Relaxed structures: In3NPAs

One point defect at a time was put into In3NPAs: N vacancy (site 1 of 2); In vacancy (next to 2 N); As interstitial. The perfect cell has 36 atoms. Its lattice was held, and the atoms relaxed.

In3NPAs (Cm), relaxed in PBEsol:
{"group": "Cm", "cell": {"a": 13.183, "b": 3.995, "c": 11.167, "beta": 114.51}, "sites": [["As", "2a", 0.165, 0.5, 0.8099], ["As", "2a", 0.1682, 0.5, 0.3617], ["In", "2a", 0.1559, 0, 0.2095], ["In", "2a", 0.1774, 0, 0.6676], ["In", "2a", 0.3288, 0.5, 0.0435], ["In", "2a", 0.3618, 0.5, 0.5673], ["In", "2a", 0.4795, 0, 0.8439], ["In", "2a", 0.4921, 0, 0.4127], ["N", "2a", 0.0028, 0, 0.5121], ["N", "2a", 0.34, 0, 0.6522], ["P", "2a", 0.3348, 0, 0.1826], ["P", "2a", 0.4937, 0.5, 0.9871]]}

In3NPAs (Cm), relaxed in HSE06:
{"group": "Cm", "cell": {"a": 13.174, "b": 4.031, "c": 11.09, "beta": 114.36}, "sites": [["As", "2a", 0.1657, 0.5, 0.8088], ["As", "2a", 0.1676, 0.5, 0.361], ["In", "2a", 0.1561, 0, 0.2106], ["In", "2a", 0.1771, 0, 0.6685], ["In", "2a", 0.3293, 0.5, 0.0442], ["In", "2a", 0.3607, 0.5, 0.5668], ["In", "2a", 0.4804, 0, 0.8445], ["In", "2a", 0.4919, 0, 0.4132], ["N", "2a", 0.0017, 0, 0.5116], ["N", "2a", 0.3406, 0, 0.6524], ["P", "2a", 0.3347, 0, 0.182], ["P", "2a", 0.4941, 0.5, 0.9865]]}

A neutral N vacancy (site 1 of 2) in In3NPAs (Cm), 36-atom cell, relaxed in PBEsol:
35
Lattice="6.5914 -5.9932 0.0519 -6.5914 -5.9932 -0.0519 4.7133 0 -10.1241" pbc="T T T"
P -1.846 -5.993 -10.125
P 4.671 -7.842 -9.9
P 4.671 -4.144 -9.9
In 4.305 -9.981 -8.635
In 4.305 -2.006 -8.635
As 1.672 -9.857 -8.285
As 1.672 -2.13 -8.285
As 1.685 -5.993 -8.203
In 4.357 -5.993 -8.036
In 7.91 -5.993 -6.897
In 0.783 -7.945 -6.745
In 0.783 -4.042 -6.745
N 5.172 -10.086 -6.646
N 5.172 -1.9 -6.646
In 4.4 -8.151 -5.855
In 4.4 -3.835 -5.855
In -2.023 -5.993 -5.738
N -4.14 -5.993 -5.177
N 2.322 -8.017 -5.149
N 2.322 -3.969 -5.149
In 2.061 -5.993 -4.158
In 1.988 -10 -4.14
In 1.988 -1.986 -4.14
As 5.995 -8.011 -3.715
As 5.995 -3.975 -3.715
As -0.498 -5.993 -3.617
In 5.521 -5.993 -2.166
In -1.08 -8.009 -2.096
In -1.08 -3.977 -2.096
P 3.01 -9.976 -1.815
P 3.05 -5.993 -1.823
P 3.01 -2.01 -1.815
In -4.092 -5.993 -0.454
In 2.366 -7.969 -0.443
In 2.366 -4.018 -0.443

A neutral N vacancy (site 1 of 2) in In3NPAs (Cm), 36-atom cell, relaxed in r2SCAN:
35
Lattice="6.618 -6.0197 0.0537 -6.618 -6.0197 -0.0537 4.7298 0 -10.1573" pbc="T T T"
P -1.87 -6.02 -10.159
P 4.695 -7.893 -9.944
P 4.695 -4.146 -9.944
In 4.318 -10.025 -8.659
In 4.318 -2.015 -8.659
As 1.675 -9.911 -8.31
As 1.675 -2.129 -8.31
As 1.652 -6.02 -8.23
In 4.324 -6.02 -8.094
In 8.003 -6.02 -6.913
In 0.785 -7.99 -6.77
In 0.785 -4.05 -6.77
N 5.189 -10.128 -6.666
N 5.189 -1.912 -6.666
In 4.416 -8.182 -5.873
In 4.416 -3.857 -5.873
In -2.012 -6.02 -5.748
N 2.329 -8.055 -5.167
N -4.138 -6.02 -5.183
N 2.329 -3.984 -5.167
In 2.063 -6.02 -4.174
In 1.997 -10.039 -4.146
In 1.997 -2 -4.146
As 6.022 -8.039 -3.724
As 6.022 -4 -3.724
As -0.497 -6.02 -3.62
In 5.535 -6.02 -2.173
In -1.086 -8.049 -2.11
In -1.086 -3.99 -2.11
P 3.024 -10.021 -1.815
P 3.057 -6.02 -1.832
P 3.024 -2.018 -1.815
In -4.126 -6.02 -0.459
In 2.381 -8.001 -0.444
In 2.381 -4.038 -0.444

A neutral N vacancy (site 1 of 2) in In3NPAs (Cm), 36-atom cell, relaxed in HSE06:
35
Lattice="6.5867 -6.0462 0.0703 -6.5867 -6.0462 -0.0703 4.6811 0 -10.0531" pbc="T T T"
P -1.888 -6.046 -10.066
P 4.654 -7.931 -9.841
P 4.654 -4.161 -9.841
In 4.278 -10.065 -8.571
In 4.278 -2.028 -8.571
As 1.639 -9.958 -8.222
As 1.639 -2.134 -8.222
As 1.627 -6.046 -8.13
In 4.289 -6.046 -7.996
In 7.926 -6.046 -6.825
In 0.756 -8.027 -6.691
In 0.756 -4.066 -6.691
N 5.141 -10.179 -6.589
N 5.141 -1.913 -6.589
In 4.378 -8.202 -5.85
In 4.378 -3.891 -5.85
In -2.02 -6.046 -5.713
N 2.301 -8.097 -5.103
N -4.141 -6.046 -5.145
N 2.301 -3.995 -5.103
In 1.964 -10.081 -4.093
In 2.036 -6.046 -4.127
In 1.964 -2.011 -4.093
As 5.969 -8.072 -3.685
As 5.969 -4.021 -3.685
As -0.512 -6.046 -3.589
In -1.06 -8.096 -2.099
In 5.515 -6.046 -2.144
In -1.06 -3.996 -2.099
P 3.021 -10.074 -1.79
P 3.046 -6.046 -1.805
P 3.021 -2.019 -1.79
In -4.104 -6.046 -0.462
In 2.376 -8.043 -0.446
In 2.376 -4.049 -0.446

A neutral In vacancy (next to 2 N) in In3NPAs (Cm), 36-atom cell, spin-polarized, relaxed in PBEsol (doubtful: the result may have an error that comes from the set-up or the analysis):
35
Lattice="6.5914 -5.9932 0.0519 -6.5914 -5.9932 -0.0519 4.7133 0 -10.1241" pbc="T T T"
P -1.822 -5.993 -10.16
P 4.726 -7.948 -9.852
P 4.726 -4.038 -9.852
In 4.223 -10.076 -8.567
In 4.223 -1.91 -8.567
In 3.964 -5.993 -8.368
As 1.37 -5.993 -8.244
As 8.232 -7.299 -8.108
As 8.232 -4.688 -8.108
In 0.827 -8.237 -6.813
In 0.827 -3.75 -6.813
N 5.254 -9.974 -6.644
N 5.254 -2.012 -6.644
N 4.179 -5.993 -6.207
In 4.507 -8.113 -5.7
In -1.844 -5.993 -5.697
In 4.507 -3.873 -5.7
N 2.359 -8.244 -5.29
N 2.359 -3.743 -5.29
N -3.863 -5.993 -5.114
In 2.366 -5.993 -4.693
In 2.093 -10.139 -4.209
In 2.093 -1.847 -4.209
As -0.475 -10.004 -3.644
As -0.186 -5.993 -3.641
As -0.475 -1.983 -3.644
In -0.981 -7.966 -2.081
P 2.856 -5.993 -2.065
In 5.357 -5.993 -2.08
In -0.981 -4.021 -2.081
P 3.097 -9.912 -1.814
P 3.097 -2.075 -1.814
In -4.113 -5.993 -0.612
In 2.493 -7.88 -0.389
In 2.493 -4.107 -0.389

A neutral In vacancy (next to 2 N) in In3NPAs (Cm), 36-atom cell, spin-polarized, relaxed in r2SCAN (doubtful: the result may have an error that comes from the set-up or the analysis):
35
Lattice="6.618 -6.0197 0.0537 -6.618 -6.0197 -0.0537 4.7298 0 -10.1573" pbc="T T T"
P -1.839 -6.02 -10.205
P 4.733 -7.983 -9.896
P 4.733 -4.056 -9.896
In 4.236 -10.12 -8.609
In 4.236 -1.919 -8.609
In 3.981 -6.02 -8.397
As 1.382 -6.02 -8.26
As 8.26 -7.331 -8.148
As 8.26 -4.709 -8.148
In 0.822 -8.265 -6.822
In 0.822 -3.775 -6.822
N 5.265 -10.015 -6.675
N 5.265 -2.024 -6.675
N 4.206 -6.02 -6.228
In 4.521 -8.142 -5.722
In -1.857 -6.02 -5.725
In 4.521 -3.897 -5.722
N 2.368 -8.277 -5.306
N 2.368 -3.763 -5.306
N -3.852 -6.02 -5.051
In 2.375 -6.02 -4.689
In 2.096 -10.164 -4.198
In 2.096 -1.875 -4.198
As -0.481 -10.038 -3.667
As -0.208 -6.02 -3.664
As -0.481 -2.001 -3.667
In -0.984 -8.001 -2.11
P 2.905 -6.02 -2.064
In 5.41 -6.02 -2.12
In -0.984 -4.038 -2.11
P 3.114 -9.963 -1.799
P 3.114 -2.076 -1.799
In -4.135 -6.02 -0.594
In 2.494 -7.912 -0.401
In 2.494 -4.127 -0.401

A neutral As interstitial in In3NPAs (Cm), 36-atom cell, spin-polarized, relaxed in PBEsol:
37
Lattice="6.5914 -5.9932 0.0519 -6.5914 -5.9932 -0.0519 4.7133 0 -10.1241" pbc="T T T"
P -1.865 -5.994 -10.056
P 4.642 -4.004 -10.033
P 4.739 -7.968 -9.927
In 3.974 -9.995 -8.673
In 4.318 -5.936 -8.492
In 4.345 -2.013 -8.549
As 8.032 -4.008 -8.295
As 1.723 -5.923 -8.239
As 1.734 -1.995 -8.156
In 0.419 -3.963 -7.183
In 0.938 -7.94 -6.883
N 4.925 -9.971 -6.75
N -1.23 -7.895 -6.71
In 7.424 -5.986 -6.749
N 5.226 -5.941 -6.533
In -2.039 -5.974 -5.87
In 4.538 -7.981 -5.749
In 4.866 -3.848 -5.642
N 2.437 -11.799 -5.282
N 2.429 -8.208 -5.262
N 2.965 -3.134 -5.198
As 1.646 -4.326 -4.96
In 2.099 -10.019 -4.14
In 2.202 -1.525 -4.051
In 1.972 -6.626 -3.913
As -0.379 -2.1 -3.753
As -0.625 -6.156 -3.647
As -0.4 -10.055 -3.488
In -1.069 -4.072 -2.203
In 5.539 -6.174 -2.104
In -1.144 -8.065 -2.019
P 3.06 -9.973 -1.804
P 3.067 -6.119 -1.742
P 2.98 -1.988 -1.73
In 2.309 -4.065 -0.551
In -4.121 -5.961 -0.435
In 2.486 -8.047 -0.292

A neutral As interstitial in In3NPAs (Cm), 36-atom cell, spin-polarized, relaxed in r2SCAN:
37
Lattice="6.618 -6.0197 0.0537 -6.618 -6.0197 -0.0537 4.7298 0 -10.1573" pbc="T T T"
P -1.88 -6.021 -10.09
P 4.667 -4.016 -10.06
P 4.745 -8.002 -9.968
In 4.011 -10.038 -8.692
In 4.336 -2.018 -8.576
In 4.313 -5.962 -8.526
As 1.709 -5.956 -8.29
As 8.089 -4.025 -8.304
As 1.715 -2.011 -8.195
In 0.429 -3.992 -7.188
In 0.945 -7.972 -6.911
N 4.954 -10.019 -6.757
In 7.456 -6.017 -6.779
N -1.233 -7.927 -6.747
N 5.246 -5.967 -6.572
In -2.054 -6.012 -5.878
In 4.547 -8.012 -5.767
In 4.916 -3.86 -5.671
N 2.44 -11.871 -5.291
N 2.431 -8.24 -5.268
N 3.019 -3.149 -5.187
As 1.743 -4.38 -5.024
In 2.113 -10.074 -4.158
In 2.161 -1.559 -4.069
In 1.968 -6.662 -3.907
As -0.627 -6.168 -3.652
As -0.428 -2.068 -3.745
As -0.393 -10.085 -3.504
In -1.061 -4.072 -2.209
In 5.539 -6.16 -2.102
In -1.16 -8.092 -2.039
P -3.535 -4.007 -1.866
P 3.064 -6.136 -1.733
P 2.984 -2.007 -1.748
In -4.147 -6.001 -0.456
In 2.329 -4.072 -0.522
In 2.483 -8.092 -0.305

A neutral As interstitial in In3NPAs (Cm), 36-atom cell, spin-polarized, relaxed in HSE06:
37
Lattice="6.5867 -6.0462 0.0703 -6.5867 -6.0462 -0.0703 4.6811 0 -10.0531" pbc="T T T"
P -1.897 -6.05 -9.999
P 4.617 -4.035 -9.952
P 4.693 -8.036 -9.859
In 3.968 -10.083 -8.607
In 4.299 -2.029 -8.487
In 4.274 -5.987 -8.436
As 1.678 -5.969 -8.186
As 8.02 -4.035 -8.211
As 1.684 -2.013 -8.111
In 0.402 -3.991 -7.119
In 0.916 -8.006 -6.843
N 4.909 -10.062 -6.683
N -1.251 -7.962 -6.682
In 7.4 -6.035 -6.699
N 5.204 -5.994 -6.494
In -2.049 -6.031 -5.841
In 4.512 -8.047 -5.711
In 4.872 -3.878 -5.609
N 2.421 -11.926 -5.241
N 2.408 -8.282 -5.216
N 2.98 -3.202 -5.103
As 1.703 -4.414 -4.957
In 2.099 -10.123 -4.13
In 2.158 -1.57 -4.047
In 1.95 -6.707 -3.87
As -0.424 -2.082 -3.721
As -0.63 -6.189 -3.617
As -0.398 -10.123 -3.471
In -1.06 -4.085 -2.194
In 5.518 -6.188 -2.079
In -1.162 -8.123 -2.024
P -3.527 -4.026 -1.86
P 3.048 -6.166 -1.713
P 2.959 -2.007 -1.723
In -4.121 -6.023 -0.456
In 2.317 -4.09 -0.531
In 2.47 -8.128 -0.303
